Crystal record: Co2RuSn (Fm-3m)

This crystal was derived from Co2FeSi (Fm-3m) by replacing Si by Sn, then replacing Fe by Ru.

Our DFT code relaxed the cell in r2SCAN, with our DFT code's soft PAW datasets, plane waves to 500 eV, Gaussian smearing of 0.1 eV. A copy was also relaxed with the hybrid HSE06 (our DFT code) and PBEsol (our DFT code).

Computing times, on virtual CPUs of a shared AMD EPYC server
Method | k-points | One run
r2SCAN (our DFT code) | 10×10×10 | 41 s on 1 CPU
r2SCAN (GPAW) | 10×10×10 | not given
PBEsol (our DFT code) | 10×10×10 | 21 s on 1 CPU
r2SCAN+SOC (VASP) | 10×10×10 | not given
rMS-RPBEl (VASP) | 10×10×10 | not given
r2SCAN+rVV10 (our DFT code) | 10×10×10 | 29 s on 1 CPU
HSE12s (our DFT code) | 8×8×8 | 53 s on 6 CPUs
HSE06 (our DFT code) | 8×8×8 | 42 s on 6 CPUs
RPA@PBEsol (VASP) | n/a | not given
PBEsol+DMFT (w2dynamics) | 18×18×18 | not given
One run is the wall time to compute the 4-atom cell from scratch, at fixed geometry with those k-points, plus any analysis of its bands, orbitals and charges, which differs between methods. The RPA's time for a cell covers about twenty starts of its program, on the primitive cell and several k-meshes, which count as one run. DMFT's k-points and times are for primitive cells, which can have fewer atoms, and one run covers its bands and all the iterations of its loop.

A machine-learned potential finds that this structure, once disturbed, distorts and gains at least 46 meV per atom. r2SCAN tends to overstate a metal's moments. HSE06 tends to make a metal's bands too wide and its moments too large, so a GGA is often nearer to measurement. The density of states is a broadened average over interpolated bands, and can be 20% or more from the value at the Fermi level itself. Bulk Co2RuSn was computed with parallel spins. At its relaxed geometry under PBEsol, one antiparallel start ends about 70 meV per magnetic atom higher, and no other order was tried. That test may not hold for r2SCAN, which finds much larger moments.

The crystal is cubic (Fm-3m). Its primitive cell in fractional coordinates:
a, b, c = 4.29, 4.29, 4.29 Å; α, β, γ = 60°, 60°, 60°
Sn 0.5 0.5 0.5
Ru 0 0 0
Co 0.25 0.25 0.25
Co 0.75 0.75 0.75

At 0 K, r2SCAN finds no imaginary vibration at the zone centre, though PBEsol finds it unstable against strain. In r2SCAN it is unstable against its elements. The RPA's numerical error is about 5 meV per atom in a crystal with a clear gap and 15 in one without (40 in a magnetic metal), or at times three times that, so it doesn't resolve smaller differences. Its formation energies count from magnetic elements whose own energies can be 0.1 to 0.2 eV per atom off. In RPA@PBEsol (VASP), at the r2SCAN geometry and so with some strain energy, this crystal's formation energy from the elements is 0.117 eV/atom.

Formation energy (eV/atom): r2SCAN gives 0.118, HSE06 gives −0.097, PBEsol gives 0.183
Spin moment per atom (μB): r2SCAN gives 1.27, HSE06 gives 1.47, PBEsol gives 1.01
Volume per atom (Å³): r2SCAN gives 13.96, HSE06 gives 14.40, PBEsol gives 13.46
Density of states at E_F (states/eV per atom): r2SCAN gives 0.58, HSE06 gives 0.31, PBEsol gives 1.40

It has no band gap in r2SCAN, and the states at the Fermi level are mainly Ru d and Co d. It has none in HSE12s or HSE06 either. Dynamical mean-field theory (PBEsol+DMFT in w2dynamics; U = 7.3 eV and J = 0.88 eV on Co d; U = 4.7 eV and J = 0.62 eV on Ru d) describes the paramagnet at 600 K. Such results depend on U and J. The paramagnet is a metal whose quasiparticles are damped, so its mass enhancement is rough. It has a mass enhancement of 2.7 and unscreened d moments of up to 1.0 μB.